Orthorhombic Bi2P2TeS from first principles

Bi2P2TeS was modelled from BiAsSe (Pnma) by replacing Se by Te, then replacing As by P, then replacing 50% of the Te by S in an ordered pattern.

How was it computed?
VASP relaxed the cell in PBEsol, with PBE PAW potentials (P, S, Te, Bi_d), a 450 eV cutoff, Gaussian smearing of 0.1 eV.

Computing times, on virtual CPUs of a shared Intel Xeon server
Method | k-points | One run
PBEsol (VASP) | 4×8×3 | not given
r2SCAN (GPAW) | 4×8×3 | 4.2 min on 8 CPUs
HSE06 (VASP) | 4×8×4 | not given
One run is the wall time to compute the 12-atom cell from scratch, at fixed geometry with those k-points, plus any analysis of its bands, orbitals and charges, which differs between methods. HSE06 (VASP) takes its exact exchange from every second k-point along each axis.

The formation energy's elemental references include orthorhombic P and the S8 molecule.

What does the calculation predict?
Property | PBEsol
Formation energy (eV/atom) | −0.015
Volume per atom (Å³) | 24.49

It has no band gap in PBEsol. The machine-learned potential MACE-MPA-0 has no result, as it relaxes the crystal to another structure.

What is known of its stability?
Its PBEsol energy of mixing from BiPTe and BiPS in the Pnma structure is +17 meV/atom.

Where are the atoms?
The crystal is orthorhombic (Pmn21). Its primitive cell in extended XYZ format, in Å:
12
Lattice="7.8648 0 0 0 3.7835 0 0 0 9.8746" pbc="T T T"
P 4.713 0.946 0.017
P 3.328 2.838 0.071
P 7.085 2.838 4.954
P 0.604 0.946 5.008
S 4.613 0.946 3.466
S 7.184 2.838 8.403
Te 3.233 2.838 6.205
Te 0.7 0.946 1.268
Bi 5.487 0.946 7.27
Bi 2.595 2.838 2.72
Bi 6.31 2.838 2.333
Bi 1.337 0.946 7.657

Bi has 1 P at 2.73 to 2.75, 2 S at 2.78 to 2.86 and 2 Te at 3.05 to 3.13 Å.